Relaxed structures: In8P7As

In In8P7As, every P atom was replaced by N or Sb. Each began in the structure of In8P7As, and the atoms and the lattice relaxed within its symmetry.

In8Sb7As (Fmm2), relaxed in PBEsol (VASP):
{"group": "Fmm2", "cell": {"a": 9.148, "b": 18.288, "c": 12.924}, "sites": [["As", "4a", 0, 0, 0.3749], ["In", "8b", 0.25, 0.25, 0.002], ["In", "8c", 0, 0.1176, 0.2535], ["In", "8c", 0, 0.1264, 0.7507], ["In", "8d", 0.2391, 0, 0.4938], ["Sb", "4a", 0, 0, 0.8753], ["Sb", "8c", 0, 0.2465, 0.375], ["Sb", "16e", 0.2498, 0.1231, 0.125]]}
